MgY2NiCd (Cmmm)

MgY2NiCd was modelled from MgY2NiAg (Cmmm; itself made from MgGd2Ni2 by substitution) by replacing Ag by Cu, then replacing Cu by Cd.

PBEsol: plane-wave DFT (GPAW), gave the structure
PET-OMat-S: machine-learned potential, relaxed for itself
LAK: meta-GGA DFT (VASP), at the PBEsol geometry

Computing times, on virtual CPUs of a shared server
Method | k-points | One run
PBEsol (GPAW) | 4×4×9 | 2.9 min on 8 CPUs
LAK (VASP) | 4×4×9 | not given
PET-OMat-S | n/a | under 1 s on 1 CPU
One run is the wall time to compute the 10-atom cell from scratch, at fixed geometry with those k-points, plus any analysis of its bands, orbitals and charges, which differs between methods.

The density of states is a broadened average over interpolated bands, and can be 20% or more from the value at the Fermi level itself. The properties listed below are for a state with no moment on Ni.

The crystal is orthorhombic (Cmmm). Its primitive cell in extended XYZ format, in Å:
10
Lattice="0 -5.7767 5.3991 0 5.7767 5.3991 -3.5987 0 0" pbc="T T T"
Mg 0 2.888 2.7
Mg 0 -2.888 2.7
Ni 0 0 9.536
Ni 0 0 1.262
Y -1.799 0 3.255
Y -1.799 0 7.543
Y -1.799 -4.05 5.399
Y -1.799 4.05 5.399
Cd 0 1.493 5.399
Cd 0 -1.493 5.399

At 0 K, PET-OMat-S finds no imaginary vibration in a supercell of 20 atoms.

Formation energy (eV/atom): PBEsol gives −0.352, PET-OMat-S gives −0.354
Volume per atom (Å³): PBEsol gives 22.45, PET-OMat-S gives 23.44
Bulk modulus (GPa): PET-OMat-S gives 56
Density of states at E_F (states/eV per atom): PBEsol gives 0.83, LAK gives 0.74

It has no band gap in PBEsol.